Relaxed structures: ScGaAl2N4

Biaxial strain was applied to ScGaAl2N4 in the (001) plane. Positive strain is tensile. The atoms and the rest of the lattice relaxed, so that the only stress is the imposed one.

ScGaAl2N4 (P-42m), relaxed in r2SCAN (VASP):
{"group": "P-42m", "cell": {"a": 4.515, "c": 4.572}, "sites": [["Al", "2f", 0, 0.5, 0.5], ["Ga", "1a", 0, 0, 0], ["N", "4n", 0.2419, 0.2419, 0.2707], ["Sc", "1d", 0.5, 0.5, 0]]}

ScGaAl2N4 (P-42m), relaxed in r2SCAN+rVV10 (VASP):
{"group": "P-42m", "cell": {"a": 4.508, "c": 4.565}, "sites": [["Al", "2f", 0, 0.5, 0.5], ["Ga", "1a", 0, 0, 0], ["N", "4n", 0.2419, 0.2419, 0.2707], ["Sc", "1d", 0.5, 0.5, 0]]}

ScGaAl2N4 (P-42m), relaxed in SCAN+rVV10 (VASP):
{"group": "P-42m", "cell": {"a": 4.5, "c": 4.568}, "sites": [["Al", "2f", 0, 0.5, 0.5], ["Ga", "1a", 0, 0, 0], ["N", "4n", 0.2418, 0.2418, 0.2708], ["Sc", "1d", 0.5, 0.5, 0]]}

ScGaAl2N4 (P-42m), +0.5% biaxial strain in the (001) plane, relaxed in r2SCAN (VASP):
{"group": "P-42m", "cell": {"a": 4.537, "c": 4.544}, "sites": [["Al", "2f", 0, 0.5, 0.5], ["Ga", "1a", 0, 0, 0], ["N", "4n", 0.242, 0.242, 0.2708], ["Sc", "1d", 0.5, 0.5, 0]]}

ScGaAl2N4 (P-42m), +0.5% biaxial strain in the (001) plane, relaxed in PBEsol (VASP):
{"group": "P-42m", "cell": {"a": 4.534, "c": 4.535}, "sites": [["Al", "2f", 0, 0.5, 0.5], ["Ga", "1a", 0, 0, 0], ["N", "4n", 0.2423, 0.2423, 0.2689], ["Sc", "1d", 0.5, 0.5, 0]]}

ScGaAl2N4 (P-42m), +0.5% biaxial strain in the (001) plane, relaxed in r2SCAN+rVV10 (VASP):
{"group": "P-42m", "cell": {"a": 4.53, "c": 4.537}, "sites": [["Al", "2f", 0, 0.5, 0.5], ["Ga", "1a", 0, 0, 0], ["N", "4n", 0.2419, 0.2419, 0.2707], ["Sc", "1d", 0.5, 0.5, 0]]}

ScGaAl2N4 (P-42m), +0.5% biaxial strain in the (001) plane, relaxed in SCAN+rVV10 (VASP):
{"group": "P-42m", "cell": {"a": 4.522, "c": 4.535}, "sites": [["Al", "2f", 0, 0.5, 0.5], ["Ga", "1a", 0, 0, 0], ["N", "4n", 0.2418, 0.2418, 0.2709], ["Sc", "1d", 0.5, 0.5, 0]]}

ScGaAl2N4 (P-42m), +1% biaxial strain in the (001) plane, relaxed in r2SCAN (VASP):
{"group": "P-42m", "cell": {"a": 4.56, "c": 4.516}, "sites": [["Al", "2f", 0, 0.5, 0.5], ["Ga", "1a", 0, 0, 0], ["N", "4n", 0.242, 0.242, 0.2709], ["Sc", "1d", 0.5, 0.5, 0]]}

ScGaAl2N4 (P-42m), +1% biaxial strain in the (001) plane, relaxed in PBEsol (VASP):
{"group": "P-42m", "cell": {"a": 4.556, "c": 4.505}, "sites": [["Al", "2f", 0, 0.5, 0.5], ["Ga", "1a", 0, 0, 0], ["N", "4n", 0.2423, 0.2423, 0.269], ["Sc", "1d", 0.5, 0.5, 0]]}

ScGaAl2N4 (P-42m), +1% biaxial strain in the (001) plane, relaxed in r2SCAN+rVV10 (VASP):
{"group": "P-42m", "cell": {"a": 4.553, "c": 4.508}, "sites": [["Al", "2f", 0, 0.5, 0.5], ["Ga", "1a", 0, 0, 0], ["N", "4n", 0.2419, 0.2419, 0.2708], ["Sc", "1d", 0.5, 0.5, 0]]}

ScGaAl2N4 (P-42m), +1% biaxial strain in the (001) plane, relaxed in SCAN+rVV10 (VASP):
{"group": "P-42m", "cell": {"a": 4.545, "c": 4.505}, "sites": [["Al", "2f", 0, 0.5, 0.5], ["Ga", "1a", 0, 0, 0], ["N", "4n", 0.2418, 0.2418, 0.271], ["Sc", "1d", 0.5, 0.5, 0]]}

ScGaAl2N4 (P-42m), +1.5% biaxial strain in the (001) plane, relaxed in r2SCAN (VASP):
{"group": "P-42m", "cell": {"a": 4.583, "c": 4.487}, "sites": [["Al", "2f", 0, 0.5, 0.5], ["Ga", "1a", 0, 0, 0], ["N", "4n", 0.242, 0.242, 0.271], ["Sc", "1d", 0.5, 0.5, 0]]}

ScGaAl2N4 (P-42m), +1.5% biaxial strain in the (001) plane, relaxed in PBEsol (VASP):
{"group": "P-42m", "cell": {"a": 4.579, "c": 4.475}, "sites": [["Al", "2f", 0, 0.5, 0.5], ["Ga", "1a", 0, 0, 0], ["N", "4n", 0.2423, 0.2423, 0.2691], ["Sc", "1d", 0.5, 0.5, 0]]}

ScGaAl2N4 (P-42m), +1.5% biaxial strain in the (001) plane, relaxed in r2SCAN+rVV10 (VASP):
{"group": "P-42m", "cell": {"a": 4.575, "c": 4.478}, "sites": [["Al", "2f", 0, 0.5, 0.5], ["Ga", "1a", 0, 0, 0], ["N", "4n", 0.2419, 0.2419, 0.2709], ["Sc", "1d", 0.5, 0.5, 0]]}

ScGaAl2N4 (P-42m), +1.5% biaxial strain in the (001) plane, relaxed in SCAN+rVV10 (VASP):
{"group": "P-42m", "cell": {"a": 4.567, "c": 4.479}, "sites": [["Al", "2f", 0, 0.5, 0.5], ["Ga", "1a", 0, 0, 0], ["N", "4n", 0.2418, 0.2418, 0.2711], ["Sc", "1d", 0.5, 0.5, 0]]}

ScGaAl2N4 (P-42m), +1.5% biaxial strain in the (001) plane, other dimensions held, relaxed in r2SCAN (VASP):
{"group": "P-42m", "cell": {"a": 4.583, "c": 4.572}, "sites": [["Al", "2f", 0, 0.5, 0.5], ["Ga", "1a", 0, 0, 0], ["N", "4n", 0.2422, 0.2422, 0.2706], ["Sc", "1d", 0.5, 0.5, 0]]}

ScGaAl2N4 (P-42m), +1.5% biaxial strain in the (001) plane, other dimensions held, relaxed in PBEsol (VASP):
{"group": "P-42m", "cell": {"a": 4.579, "c": 4.563}, "sites": [["Al", "2f", 0, 0.5, 0.5], ["Ga", "1a", 0, 0, 0], ["N", "4n", 0.2426, 0.2426, 0.2687], ["Sc", "1d", 0.5, 0.5, 0]]}

ScGaAl2N4 (P-42m), +1.5% biaxial strain in the (001) plane, other dimensions held, relaxed in r2SCAN+rVV10 (VASP):
{"group": "P-42m", "cell": {"a": 4.575, "c": 4.565}, "sites": [["Al", "2f", 0, 0.5, 0.5], ["Ga", "1a", 0, 0, 0], ["N", "4n", 0.2422, 0.2422, 0.2706], ["Sc", "1d", 0.5, 0.5, 0]]}

ScGaAl2N4 (P-42m), +1.5% biaxial strain in the (001) plane, other dimensions held, relaxed in SCAN+rVV10 (VASP):
{"group": "P-42m", "cell": {"a": 4.567, "c": 4.568}, "sites": [["Al", "2f", 0, 0.5, 0.5], ["Ga", "1a", 0, 0, 0], ["N", "4n", 0.2421, 0.2421, 0.2707], ["Sc", "1d", 0.5, 0.5, 0]]}
